Relaxed structures: Sc2InAlN4

Biaxial strain was applied to Sc2InAlN4 in the (010) plane. Positive strain is tensile. Indices refer to the conventional cell of the ordered crystal (Pm). On the hexagonal axes of the simpler crystal in which Al and In aren't told apart, (010) is of the type {11-20}. The atoms and the rest of the lattice relaxed, so that the only stress is the imposed one.

Sc2InAlN4 (Pm), relaxed in PBEsol (Quantum ESPRESSO):
{"group": "Pm", "cell": {"a": 5.18, "b": 3.428, "c": 5.995, "beta": 90.15}, "sites": [["Al", "1a", 0.998, 0, 0.9991], ["In", "1b", 0.0143, 0.5, 0.4965], ["N", "1a", 0.1075, 0, 0.6965], ["N", "1a", 0.6331, 0, 0.0028], ["N", "1b", 0.1005, 0.5, 0.1383], ["N", "1b", 0.5918, 0.5, 0.4978], ["Sc", "1a", 0.5131, 0, 0.6745], ["Sc", "1b", 0.5146, 0.5, 0.1613]]}

Sc2InAlN4 (Pm), relaxed in r2SCAN+rVV10 (VASP):
{"group": "Pm", "cell": {"a": 5.206, "b": 3.435, "c": 6.017, "beta": 90.16}, "sites": [["Al", "1a", 0.9974, 0, 0.9986], ["In", "1b", 0.0138, 0.5, 0.4965], ["N", "1a", 0.1065, 0, 0.6981], ["N", "1a", 0.6364, 0, 0.0028], ["N", "1b", 0.0994, 0.5, 0.1372], ["N", "1b", 0.592, 0.5, 0.4975], ["Sc", "1a", 0.5127, 0, 0.6751], ["Sc", "1b", 0.5145, 0.5, 0.1608]]}

Sc2InAlN4 (Pm), +0.5% biaxial strain in the (010) plane, relaxed in r2SCAN (VASP):
{"group": "Pm", "cell": {"a": 5.27, "b": 3.419, "c": 6.046, "beta": 90.15}, "sites": [["Al", "1a", 0.9963, 0, 0.9981], ["In", "1b", 0.011, 0.5, 0.4963], ["N", "1a", 0.1085, 0, 0.6987], ["N", "1a", 0.6385, 0, 0.0018], ["N", "1b", 0.1013, 0.5, 0.138], ["N", "1b", 0.5942, 0.5, 0.4969], ["Sc", "1a", 0.5103, 0, 0.6755], ["Sc", "1b", 0.5128, 0.5, 0.1613]]}

Sc2InAlN4 (Pm), +0.5% biaxial strain in the (010) plane, relaxed in PBEsol (Quantum ESPRESSO):
{"group": "Pm", "cell": {"a": 5.206, "b": 3.411, "c": 6.025, "beta": 90.15}, "sites": [["Al", "1a", 0.9975, 0, 0.9987], ["In", "1b", 0.0131, 0.5, 0.4961], ["N", "1a", 0.1084, 0, 0.6972], ["N", "1a", 0.6339, 0, 0.0019], ["N", "1b", 0.1013, 0.5, 0.1391], ["N", "1b", 0.5926, 0.5, 0.497], ["Sc", "1a", 0.5122, 0, 0.675], ["Sc", "1b", 0.5138, 0.5, 0.1617]]}

Sc2InAlN4 (Pm), +1% biaxial strain in the (010) plane, relaxed in r2SCAN (VASP):
{"group": "Pm", "cell": {"a": 5.296, "b": 3.404, "c": 6.076, "beta": 90.15}, "sites": [["Al", "1a", 0.9959, 0, 0.9978], ["In", "1b", 0.0099, 0.5, 0.4959], ["N", "1a", 0.1093, 0, 0.6994], ["N", "1a", 0.6391, 0, 0.0011], ["N", "1b", 0.102, 0.5, 0.1387], ["N", "1b", 0.5949, 0.5, 0.4962], ["Sc", "1a", 0.5095, 0, 0.6759], ["Sc", "1b", 0.5122, 0.5, 0.1617]]}

Sc2InAlN4 (Pm), +1% biaxial strain in the (010) plane, relaxed in PBEsol (Quantum ESPRESSO):
{"group": "Pm", "cell": {"a": 5.232, "b": 3.395, "c": 6.055, "beta": 90.15}, "sites": [["Al", "1a", 0.9971, 0, 0.9984], ["In", "1b", 0.012, 0.5, 0.4957], ["N", "1a", 0.1092, 0, 0.6978], ["N", "1a", 0.6346, 0, 0.0011], ["N", "1b", 0.1021, 0.5, 0.1399], ["N", "1b", 0.5934, 0.5, 0.4963], ["Sc", "1a", 0.5113, 0, 0.6754], ["Sc", "1b", 0.5131, 0.5, 0.1622]]}

Sc2InAlN4 (Pm), +1.5% biaxial strain in the (010) plane, relaxed in r2SCAN (VASP):
{"group": "Pm", "cell": {"a": 5.322, "b": 3.389, "c": 6.106, "beta": 90.15}, "sites": [["Al", "1a", 0.9956, 0, 0.9975], ["In", "1b", 0.009, 0.5, 0.4956], ["N", "1a", 0.1099, 0, 0.7], ["N", "1a", 0.6398, 0, 0.0003], ["N", "1b", 0.1026, 0.5, 0.1393], ["N", "1b", 0.5956, 0.5, 0.4956], ["Sc", "1a", 0.5088, 0, 0.6763], ["Sc", "1b", 0.5116, 0.5, 0.1621]]}

Sc2InAlN4 (Pm), +1.5% biaxial strain in the (010) plane, relaxed in PBEsol (Quantum ESPRESSO):
{"group": "Pm", "cell": {"a": 5.258, "b": 3.38, "c": 6.085, "beta": 90.15}, "sites": [["Al", "1a", 0.9967, 0, 0.998], ["In", "1b", 0.0109, 0.5, 0.4953], ["N", "1a", 0.11, 0, 0.6985], ["N", "1a", 0.6353, 0, 0.0004], ["N", "1b", 0.1028, 0.5, 0.1405], ["N", "1b", 0.5941, 0.5, 0.4957], ["Sc", "1a", 0.5105, 0, 0.6758], ["Sc", "1b", 0.5125, 0.5, 0.1626]]}

Sc2InAlN4 (Pm), +1.5% biaxial strain in the (010) plane, relaxed in r2SCAN+rVV10 (VASP):
{"group": "Pm", "cell": {"a": 5.284, "b": 3.387, "c": 6.107, "beta": 90.16}, "sites": [["Al", "1a", 0.9963, 0, 0.9975], ["In", "1b", 0.0105, 0.5, 0.4952], ["N", "1a", 0.1088, 0, 0.6999], ["N", "1a", 0.6386, 0, 0.0004], ["N", "1b", 0.1017, 0.5, 0.1392], ["N", "1b", 0.5943, 0.5, 0.4956], ["Sc", "1a", 0.5101, 0, 0.6766], ["Sc", "1b", 0.5126, 0.5, 0.1623]]}

Sc2InAlN4 (Pm), +1.5% biaxial strain in the (010) plane, other dimensions held, relaxed in r2SCAN (VASP):
{"group": "Pm", "cell": {"a": 5.322, "b": 3.435, "c": 6.106, "beta": 90.15}, "sites": [["Al", "1a", 0.9956, 0, 0.9976], ["In", "1b", 0.0097, 0.5, 0.4967], ["N", "1a", 0.1094, 0, 0.699], ["N", "1a", 0.639, 0, 0.0012], ["N", "1b", 0.1022, 0.5, 0.1385], ["N", "1b", 0.5947, 0.5, 0.4967], ["Sc", "1a", 0.5095, 0, 0.6755], ["Sc", "1b", 0.5127, 0.5, 0.1615]]}

Sc2InAlN4 (Pm), +1.5% biaxial strain in the (010) plane, other dimensions held, relaxed in PBEsol (Quantum ESPRESSO):
{"group": "Pm", "cell": {"a": 5.258, "b": 3.428, "c": 6.085, "beta": 90.15}, "sites": [["Al", "1a", 0.9967, 0, 0.9982], ["In", "1b", 0.0117, 0.5, 0.4964], ["N", "1a", 0.1094, 0, 0.6974], ["N", "1a", 0.6344, 0, 0.0013], ["N", "1b", 0.1024, 0.5, 0.1396], ["N", "1b", 0.5933, 0.5, 0.4968], ["Sc", "1a", 0.5113, 0, 0.675], ["Sc", "1b", 0.5136, 0.5, 0.162]]}
